Relaxed structures: Ge3Si3C

One point defect at a time was put into Ge3Si3C: Si vacancy (site 3 of 6); Si vacancy (site 6 of 6). The perfect cell has 28 atoms. Its lattice was held, and the atoms relaxed.

A neutral Si vacancy (site 6 of 6) in Ge3Si3C (Cm), 28-atom cell, relaxed in PBEsol (GPAW):
27
Lattice="-6.1635 1.8404 -0.016 0 7.3616 0 1.0918 -3.6808 -11.1142" pbc="T T T"
Si 1.036 3.696 -10.952
Si -4.447 1.892 -10.925
Si 0.512 1.766 -9.769
Si 0.627 -1.723 -9.734
Ge -1.806 -1.8 -9.357
Ge -2.046 1.807 -9.419
C -2.318 3.712 -8.376
C -2.325 -0.018 -8.325
Si -4.193 3.701 -7.888
Si -4.176 -0.024 -7.836
Ge -1.24 3.674 -6.668
Ge -1.21 0.011 -6.632
Si -4.849 1.847 -6.577
Si -4.902 5.508 -6.575
Ge -2.06 5.508 -5.255
Ge -2.028 1.856 -5.233
C -4.023 1.843 -4.829
C -4.058 5.507 -4.846
Si -4.367 3.673 -3.897
Si -4.402 7.355 -3.939
Ge -0.539 5.489 -3.357
Ge -0.552 1.844 -3.293
Ge -1.21 -0.044 -1.914
Ge -0.907 3.699 -1.76
Ge -3.416 3.948 -1.604
Ge -3.637 7.039 -1.625
Si -3.972 1.847 -0.44
